Relaxed structures: Sr2MnCoO6

In Sr2MnCoO6, every Co atom was replaced by Cr, Fe or Ni. Each began in the structure of Sr2MnCoO6, and the atoms and the lattice relaxed within its symmetry.

Sr2MnFeO6 (P4/mmm), spin-polarized, relaxed in PBE (VASP):
{"group": "P4/mmm", "cell": {"a": 3.85, "c": 7.703}, "sites": [["Fe", "1d", 0.5, 0.5, 0.5], ["Mn", "1c", 0.5, 0.5, 0], ["O", "2e", 0, 0.5, 0.5], ["O", "2f", 0, 0.5, 0], ["O", "2h", 0.5, 0.5, 0.2513], ["Sr", "2g", 0, 0, 0.249]]}
